Crystal record: GePb5C2 (P3m1)

This crystal was derived from GeSi5C2 (P3m1; itself made from Si by substitution) by replacing Si by Pb.

Method
Structure relaxed by PBEsol in our DFT code. Relaxed separately: the hybrid HSE06 (our DFT code) and the machine-learned potential MACE-MPA-0.

Computing times, on virtual CPUs of a shared AMD EPYC server
Method | k-points | One run
PBEsol (our DFT code) | 11×11×3 | 60 s on 1 CPU
r2SCAN (our DFT code) | 11×11×3 | 60 s on 1 CPU
TM (VASP) | 11×11×3 | not given
HSE06 (our DFT code) | 9×9×3 | 59 s on 8 CPUs
MACE-MPA-0 | n/a | under 1 s on 1 CPU
One run is the wall time to compute the 8-atom cell from scratch, at fixed geometry with those k-points, plus any analysis of its bands, orbitals and charges, which differs between methods.

The cell's proportions changed by 35% as it relaxed. A machine-learned potential finds that this structure, once disturbed, distorts and gains at least 12 meV per atom. The formation energy's elemental references include diamond-cubic C. HSE06 tends to make a metal's bands too wide and its moments too large, so a GGA is often nearer to measurement. The density of states is a broadened average over interpolated bands, and can be 20% or more from the value at the Fermi level itself.

Properties
Property | Method and value
Formation energy (eV/atom) | PBEsol gives 0.808, HSE06 gives 0.854, MACE-MPA-0 gives 0.767
Volume per atom (Å³) | PBEsol gives 25.16, HSE06 gives 25.76, MACE-MPA-0 gives 26.69
Density of states at E_F (states/eV per atom) | PBEsol gives 0.32, HSE06 gives 0.30
Highest phonon at Γ (cm⁻¹) | PBEsol gives 678, HSE06 gives 700, MACE-MPA-0 gives 565

It has no band gap in PBEsol. It has none in HSE06 either.

Stability
At 0 K, PBEsol finds a vibration that is very soft or unstable. In PBEsol it is unstable against its elements.

Structure
data_GePb5C2
_symmetry_space_group_name_H-M 'P3m1'
_symmetry_Int_Tables_number 156
_cell_length_a 3.641
_cell_length_b 3.641
_cell_length_c 17.536
_cell_angle_alpha 90
_cell_angle_beta 90
_cell_angle_gamma 120
loop_
_atom_site_label
_atom_site_fract_x
_atom_site_fract_y
_atom_site_fract_z
C1 0.3333 0.6667 0.3113
C2 0.3333 0.6667 0.775
Pb1 0 0 0.0739
Pb2 0 0 0.2547
Pb3 0 0 0.5351
Pb4 0 0 0.7274
Pb5 0.3333 0.6667 0.905
Ge1 0.3333 0.6667 0.4177